Relaxed structures: CoPd2Ni2

Films of CoPd2Ni2 with (110) faces were cut to different thicknesses. Each has the bulk's composition, and bare surfaces. The in-plane lattice was held at the bulk's, and all atoms relaxed.

The (110) surface of CoPd2Ni2 (I4mm), 3.7 Å film, spin-polarized, relaxed in PBEsol (Quantum ESPRESSO):
10
Lattice="9.0728 -0.0017 0 -0.7571 3.63 0 0 0 14.8521" pbc="T T F"
Pd 5.181 1.081 6.426
Pd -0.34 1.823 6.421
Ni 3.05 2.53 6.633
Co 1.795 0.374 6.68
Ni 6.567 3.264 6.684
Ni 3.428 0.715 8.219
Ni 6.945 1.449 8.168
Co 1.417 2.189 8.172
Pd 0.039 0.008 8.431
Pd 4.802 2.896 8.426

The (110) surface of CoPd2Ni2 (I4mm), 5.6 Å film, spin-polarized, relaxed in PBEsol (Quantum ESPRESSO):
15
Lattice="9.0728 -0.0017 0 -0.7571 3.63 0 0 0 16.7041" pbc="T T F"
Pd 5.171 1.079 6.413
Pd -0.332 1.825 6.435
Co 1.881 0.392 6.645
Ni 2.971 2.514 6.645
Ni 6.569 3.264 6.635
Pd 0.052 0.011 8.352
Ni 3.416 0.713 8.352
Ni 6.937 1.447 8.352
Co 1.411 2.188 8.352
Pd 4.8 2.895 8.352
Co 1.881 0.392 10.059
Ni 2.971 2.514 10.059
Ni 6.569 3.264 10.07
Pd 5.171 1.079 10.291
Pd -0.332 1.825 10.269

The (110) surface of CoPd2Ni2 (I4mm), 7.4 Å film, spin-polarized, relaxed in PBEsol (Quantum ESPRESSO):
20
Lattice="9.0728 -0.0017 0 -0.7571 3.63 0 0 0 18.5562" pbc="T T F"
Pd 5.123 1.068 6.401
Pd -0.285 1.835 6.416
Ni 6.565 3.263 6.566
Co 1.883 0.393 6.704
Ni 2.977 2.515 6.689
Pd 0.003 0.001 8.331
Ni 6.945 1.448 8.253
Pd 4.85 2.906 8.329
Ni 3.406 0.71 8.41
Co 1.419 2.19 8.365
Ni 3.028 2.525 10.146
Co 1.797 0.375 10.191
Pd 5.229 1.091 10.227
Pd -0.376 1.816 10.226
Ni 6.566 3.263 10.303
Ni 3.355 0.7 11.867
Co 1.504 2.208 11.853
Ni 6.943 1.448 11.991
Pd 0.094 0.02 12.14
Pd 4.744 2.883 12.155
